Relaxed structures: Hf2TaSe6

One point defect at a time was put into a sheet of Hf2TaSe6: Se vacancy; Hf-on-Ta antisite; Ta-on-Hf antisite. The perfect cell has 36 atoms. Its lattice was held, and the atoms relaxed.

A sheet of Hf2TaSe6, relaxed in r2SCAN:
36
Lattice="12.7334 0 0 -6.3667 11.0274 0 0 0 16.2413" pbc="T T F"
Se 2.077 0 6.536
Se 8.444 0 6.536
Se -1.038 1.799 6.536
Se 5.328 1.799 6.536
Se 2.145 3.715 6.536
Se 8.512 3.715 6.536
Se -1.106 5.514 6.536
Se 5.26 5.514 6.536
Se -4.222 7.312 6.536
Se 2.145 7.312 6.536
Se -1.038 9.229 6.536
Se 5.328 9.229 6.536
Ta 0 0 8.121
Ta 6.367 0 8.121
Hf 3.183 1.838 8.121
Hf 9.55 1.838 8.121
Hf 0 3.676 8.121
Hf 6.367 3.676 8.121
Ta -3.183 5.514 8.121
Ta 3.183 5.514 8.121
Hf 0 7.352 8.121
Hf 6.367 7.352 8.121
Hf -3.183 9.19 8.121
Hf 3.183 9.19 8.121
Se 4.29 0 9.705
Se 10.656 0 9.705
Se 1.038 1.799 9.705
Se 7.405 1.799 9.705
Se -2.145 3.715 9.705
Se 4.222 3.715 9.705
Se 1.106 5.514 9.705
Se 7.473 5.514 9.705
Se -2.145 7.312 9.705
Se 4.222 7.312 9.705
Se -5.328 9.229 9.705
Se 1.038 9.229 9.705

A sheet of Hf2TaSe6, relaxed in PBEsol:
36
Lattice="12.4931 0 0 -6.2465 10.8193 0 0 0 16.2413" pbc="T T F"
Se 2.041 0 6.513
Se 8.287 0 6.513
Se -1.02 1.767 6.513
Se 5.226 1.767 6.513
Se 2.103 3.642 6.513
Se 8.349 3.642 6.513
Se -1.083 5.41 6.513
Se 5.164 5.41 6.513
Se -4.144 7.177 6.513
Se 2.103 7.177 6.513
Se -1.02 9.052 6.513
Se 5.226 9.052 6.513
Ta 0 0 8.121
Ta 6.247 0 8.121
Hf 3.123 1.803 8.121
Hf 9.37 1.803 8.121
Hf 0 3.606 8.121
Hf 6.247 3.606 8.121
Ta -3.123 5.41 8.121
Ta 3.123 5.41 8.121
Hf 0 7.213 8.121
Hf 6.247 7.213 8.121
Hf -3.123 9.016 8.121
Hf 3.123 9.016 8.121
Se 4.206 0 9.728
Se 10.452 0 9.728
Se 1.02 1.767 9.728
Se 7.267 1.767 9.728
Se -2.103 3.642 9.728
Se 4.144 3.642 9.728
Se 1.083 5.41 9.728
Se 7.329 5.41 9.728
Se -2.103 7.177 9.728
Se 4.144 7.177 9.728
Se -5.226 9.052 9.728
Se 1.02 9.052 9.728

A neutral Se vacancy in a sheet of Hf2TaSe6, 36-atom cell, relaxed in r2SCAN:
35
Lattice="12.7334 0 0 -6.3667 11.0274 0 0 0 16.2413" pbc="T T F"
Se 5.515 1.806 6.438
Se -1.194 5.68 6.438
Se 5.206 9.017 6.401
Se 5.266 5.483 6.538
Se 2.116 7.302 6.538
Se 2.122 3.675 6.584
Se 8.547 3.711 6.562
Se 8.488 7.338 6.551
Se -1.06 9.258 6.562
Se 2.111 11.02 6.551
Se 1.998 0.063 6.66
Se -0.944 1.762 6.66
Hf 3.519 1.868 7.902
Hf -0.142 3.982 7.902
Ta 6.141 10.636 7.919
Ta 3.205 5.551 8.131
Hf 9.598 1.822 8.161
Hf 6.487 3.712 8.161
Ta 9.46 5.62 8.154
Hf 6.322 7.252 8.176
Hf -0.029 7.474 8.161
Hf 3.12 9.101 8.176
Hf -3.221 9.223 8.161
Ta 0.137 11.002 8.154
Se 4.278 0.083 9.659
Se 4.2 3.648 9.662
Se -2.067 3.747 9.659
Se 1.059 5.461 9.662
Se 7.336 9.27 9.701
Se 4.36 10.988 9.701
Se 7.471 1.794 9.752
Se 7.473 5.513 9.818
Se 4.193 7.262 9.78
Se -2.182 7.367 9.752
Se 1.038 9.228 9.818

A neutral Se vacancy in a sheet of Hf2TaSe6, 36-atom cell, relaxed in PBEsol:
35
Lattice="12.4931 0 0 -6.2465 10.8193 0 0 0 16.2413" pbc="T T F"
Se 5.423 1.777 6.419
Se -1.173 5.585 6.419
Se 5.095 8.825 6.387
Se 2.082 3.607 6.542
Se 8.39 3.643 6.54
Se 5.165 5.375 6.525
Se 2.072 7.161 6.525
Se 8.323 7.199 6.531
Se -1.04 9.087 6.54
Se 2.073 10.808 6.531
Se 1.967 0.066 6.612
Se -0.927 1.736 6.612
Hf 3.452 1.834 7.908
Hf -0.138 3.907 7.908
Ta 6.027 10.439 7.903
Ta 3.122 5.407 8.139
Hf 9.431 1.791 8.152
Hf 6.376 3.63 8.165
Ta 9.291 5.528 8.161
Hf 6.198 7.102 8.183
Hf -0.045 7.337 8.165
Hf 3.052 8.918 8.183
Hf -3.164 9.063 8.152
Ta 0.142 10.81 8.161
Se 4.197 0.087 9.683
Se 4.128 3.572 9.693
Se -2.023 3.678 9.683
Se 1.03 5.361 9.693
Se 7.193 9.1 9.711
Se 4.284 10.779 9.711
Se 7.344 1.764 9.784
Se 7.335 5.408 9.848
Se 4.11 7.119 9.802
Se -2.144 7.242 9.784
Se 1.016 9.057 9.848

A neutral Hf-on-Ta antisite in a sheet of Hf2TaSe6, 36-atom cell, relaxed in r2SCAN:
36
Lattice="12.7334 0 0 -6.3667 11.0274 0 0 0 16.2413" pbc="T T F"
Se 2.137 0 6.526
Se 8.433 0 6.536
Se 5.34 1.8 6.537
Se -1.069 1.851 6.526
Se 2.15 3.724 6.536
Se 8.505 3.725 6.537
Se -1.111 5.524 6.537
Se 5.255 5.503 6.537
Se -4.217 7.304 6.536
Se 2.138 7.303 6.537
Se -1.027 9.228 6.537
Se 5.298 9.176 6.526
Hf 0 0 8.121
Ta 6.367 0 8.121
Hf 3.193 1.843 8.121
Hf 9.541 1.843 8.121
Hf 0 3.686 8.121
Hf 6.367 3.676 8.121
Ta -3.183 5.514 8.121
Ta 3.183 5.514 8.121
Hf 6.367 7.341 8.121
Hf 0 7.352 8.121
Hf -3.174 9.184 8.121
Hf 3.174 9.184 8.121
Se 4.3 0 9.706
Se 10.596 0 9.715
Se 7.394 1.8 9.705
Se 1.069 1.851 9.715
Se -2.15 3.724 9.706
Se 4.229 3.725 9.705
Se 1.111 5.524 9.705
Se 7.478 5.503 9.705
Se -2.138 7.303 9.705
Se 4.217 7.304 9.706
Se -5.298 9.176 9.715
Se 1.027 9.228 9.705

A neutral Hf-on-Ta antisite in a sheet of Hf2TaSe6, 36-atom cell, relaxed in PBEsol:
36
Lattice="12.4931 0 0 -6.2465 10.8193 0 0 0 16.2413" pbc="T T F"
Se 2.098 0 6.5
Se 8.278 0 6.514
Se -1.049 1.817 6.5
Se 5.238 1.767 6.514
Se 2.108 3.651 6.514
Se 8.344 3.652 6.514
Se -1.088 5.419 6.514
Se 5.158 5.4 6.514
Se -4.139 7.169 6.514
Se 2.097 7.167 6.514
Se 5.198 9.002 6.5
Se -1.009 9.052 6.514
Hf 0 0 8.121
Ta 6.247 0 8.121
Hf 3.132 1.808 8.121
Hf 9.361 1.808 8.121
Hf 0 3.616 8.121
Hf 6.247 3.606 8.121
Ta -3.123 5.41 8.121
Ta 3.123 5.41 8.121
Hf 0 7.213 8.121
Hf 6.247 7.203 8.121
Hf -3.115 9.011 8.121
Hf 3.115 9.011 8.121
Se 4.215 0 9.728
Se 10.395 0 9.741
Se 1.049 1.817 9.741
Se 7.255 1.767 9.727
Se -2.108 3.651 9.728
Se 4.149 3.652 9.727
Se 1.088 5.419 9.727
Se 7.335 5.4 9.727
Se -2.097 7.167 9.727
Se 4.139 7.169 9.728
Se -5.198 9.002 9.741
Se 1.009 9.052 9.727

A neutral Ta-on-Hf antisite in a sheet of Hf2TaSe6, 36-atom cell, relaxed in r2SCAN:
36
Lattice="12.7334 0 0 -6.3667 11.0274 0 0 0 16.2413" pbc="T T F"
Se 2.13 0.04 6.497
Se -1.015 1.795 6.54
Se 5.267 1.824 6.497
Se 2.153 3.649 6.497
Se 5.245 5.495 6.54
Se -1.047 9.251 6.54
Se 8.415 0.012 6.566
Se 8.506 3.715 6.554
Se -1.104 5.509 6.554
Se -4.219 7.317 6.554
Se 2.148 7.282 6.566
Se 5.353 9.247 6.566
Ta 0.144 0.083 8.121
Ta 6.223 0.083 8.121
Ta 3.183 1.838 8.121
Hf 9.55 1.816 8.121
Hf 0.048 3.648 8.121
Hf 6.318 3.648 8.121
Ta 3.183 5.348 8.121
Ta -3.183 5.514 8.121
Hf 0.019 7.363 8.121
Hf 6.348 7.363 8.121
Hf -3.183 9.245 8.121
Hf 3.183 9.19 8.121
Se 4.237 0.04 9.744
Se 10.685 0.012 9.675
Se 1.1 1.824 9.744
Se 7.381 1.795 9.701
Se 4.214 3.649 9.744
Se -2.139 3.715 9.688
Se 1.121 5.495 9.701
Se 7.47 5.509 9.688
Se -2.148 7.317 9.688
Se 4.218 7.282 9.675
Se 1.014 9.247 9.675
Se -5.319 9.251 9.701

A neutral Ta-on-Hf antisite in a sheet of Hf2TaSe6, 36-atom cell, relaxed in PBEsol:
36
Lattice="12.4931 0 0 -6.2465 10.8193 0 0 0 16.2413" pbc="T T F"
Se 2.086 0.044 6.489
Se 8.263 0.009 6.535
Se -1.004 1.765 6.515
Se 5.166 1.784 6.489
Se 2.118 3.581 6.489
Se 8.341 3.642 6.525
Se -1.078 5.402 6.525
Se 5.154 5.396 6.515
Se -4.139 7.184 6.525
Se 2.108 7.152 6.535
Se -1.027 9.068 6.515
Se 5.246 9.069 6.535
Ta 0.1 0.058 8.121
Ta 6.147 0.058 8.121
Ta 3.123 1.803 8.121
Hf 9.37 1.794 8.121
Hf 0.039 3.584 8.121
Hf 6.207 3.584 8.121
Ta 3.123 5.295 8.121
Ta -3.123 5.41 8.121
Hf 0.008 7.217 8.121
Hf 6.239 7.217 8.121
Hf 3.123 9.016 8.121
Hf -3.123 9.061 8.121
Se 10.477 0.009 9.706
Se 7.25 1.765 9.727
Se -2.094 3.642 9.717
Se 1.093 5.396 9.727
Se 7.325 5.402 9.717
Se -2.107 7.184 9.717
Se 4.139 7.152 9.706
Se -5.22 9.068 9.727
Se 1.001 9.069 9.706
Se 4.161 0.044 9.752
Se 1.081 1.784 9.752
Se 4.128 3.581 9.752
